Relaxed structures: PbSnSSe

Superlattices of PbSnSSe and GeSnSSe were built with (001) interfaces. Each has n planes of Pb and then n of Ge, and n was varied. Indices refer to the conventional cell of the ordered crystal (P4/mmm). Each stands free: its atoms and lattice relaxed, so the two kinds of layer share one in-plane lattice. The two pure crystals are given unstrained, in the same structure.

PbGeSn2S2Se2 (P4/mmm), 2 + 2 superlattice, unstable to distortion according to a learned potential, relaxed in LDA (GPAW):
{"group": "P4/mmm", "cell": {"a": 4.065, "c": 23.007}, "sites": [["Ge", "2h", 0.5, 0.5, 0.1216], ["Pb", "2h", 0.5, 0.5, 0.3714], ["S", "2g", 0, 0, 0.1228], ["S", "2g", 0, 0, 0.3742], ["Se", "1c", 0.5, 0.5, 0], ["Se", "1d", 0.5, 0.5, 0.5], ["Se", "2h", 0.5, 0.5, 0.2381], ["Sn", "1a", 0, 0, 0], ["Sn", "1b", 0, 0, 0.5], ["Sn", "2g", 0, 0, 0.2421]]}

PbGeSn2S2Se2 (P4/mmm), 3 + 3 superlattice, unstable to distortion according to a learned potential, relaxed in LDA (GPAW):
{"group": "P4/mmm", "cell": {"a": 4.069, "c": 34.42}, "sites": [["Ge", "1c", 0.5, 0.5, 0], ["Ge", "2h", 0.5, 0.5, 0.1624], ["Pb", "1d", 0.5, 0.5, 0.5], ["Pb", "2h", 0.5, 0.5, 0.3287], ["S", "1a", 0, 0, 0], ["S", "1b", 0, 0, 0.5], ["S", "2g", 0, 0, 0.1631], ["S", "2g", 0, 0, 0.3316], ["Se", "2h", 0.5, 0.5, 0.0803], ["Se", "2h", 0.5, 0.5, 0.2399], ["Se", "2h", 0.5, 0.5, 0.4138], ["Sn", "2g", 0, 0, 0.0805], ["Sn", "2g", 0, 0, 0.2423], ["Sn", "2g", 0, 0, 0.4141]]}

GeSnSSe (P4/mmm), unstable to distortion according to a learned potential, relaxed in LDA (GPAW):
{"group": "P4/mmm", "cell": {"a": 3.991, "c": 5.575}, "sites": [["Ge", "1d", 0.5, 0.5, 0.5], ["S", "1b", 0, 0, 0.5], ["Se", "1c", 0.5, 0.5, 0], ["Sn", "1a", 0, 0, 0]]}
